Crystal record: La16Mn2Al11 (P-62m)

The starting structure is that of La16Al13 (Amm2), with the Al on one of its sites replaced by Mn.

VASP relaxed the atoms and the lattice in PBE, with PBE PAW potentials (Al, Mn_pv, La), a 520 eV cutoff, Gaussian smearing of 0.1 eV and 3×4×4 k-points along the computed cell's own vectors. The spins are collinear and spin–orbit coupling is left out, so no moment has an orbital part. An atom's moment is the part within a sphere round it, so the atoms' moments needn't add up to the cell's. In a test, such moments on V to Ni lay typically 0.2 to 0.4 μB from measured ordered moments. In a test, a search of spin orders like the one below ended with antiparallel spins for three in four known antiferromagnets, and with parallel ones for seven in eight ferromagnets.

Computing times, on virtual CPUs of a shared server
Method | k-points | Work | Runs | Total CPU time
PBE (VASP) | 3×4×4 | 1 cell of 29 atoms, relaxed | 5 | 7.7 h
A total includes any relaxation, mostly from another method's geometry, and further runs for band edges, spin states, other properties or references, whose cells and meshes can differ.

The PBE formation energy is against the pure elements, each relaxed by the same method, and has no fitted corrections. In a test on known compounds, such values lay typically 0.05 eV per atom from measured enthalpies, and over 0.18 in one case of ten. It doesn't show whether the crystal is stable against other compounds.

The crystal is hexagonal, P-62m (No. 189), with a = 9.123 Å, c = 11.219 Å. These and the sites are of the conventional cell, and the computed one has 29 atoms.

Element | Site | Position | Spin moment in PBE (μB)
Al | 6i | 0, 0.2775, 0.2900 | −0.02
Al | 3g | 0, 0.4206, 1/2 | 0.00
Al | 2c | 1/3, 2/3, 0 | 0.00
Mn | 2e | 0, 0, 0.2319 | 3.52
La | 3f | 0, 0.2547, 0 | −0.07
La | 6i | 0, 0.6061, 0.1650 | −0.02
La | 4h | 1/3, 2/3, 0.3391 | 0.01
La | 3g | 0, 0.7750, 1/2 | −0.05

Property | Method and value
Net spin moment of the 29-atom cell | PBE gives 6.49 μB
Formation energy | PBE gives −0.272 eV/atom
Volume | PBE gives 27.89 Å³ per atom

In PBE the state given has parallel spins, and no gap or one of under 0.1 eV. Its spins started with sizes of 4 μB on Mn. The crystal was first relaxed from a start with parallel spins, and one other pattern of signs was then tried at that geometry. The first state is the one given. The other had antiparallel spins that cancel, and lay 10 meV per atom of Mn above it. An order that wasn't tried may lie lower. The relaxation kept the symmetry of the atoms and their starting spins. Any distortions of under 0.02 Å were then averaged out. The crystal started in the space group Amm2 and ended in P-62m.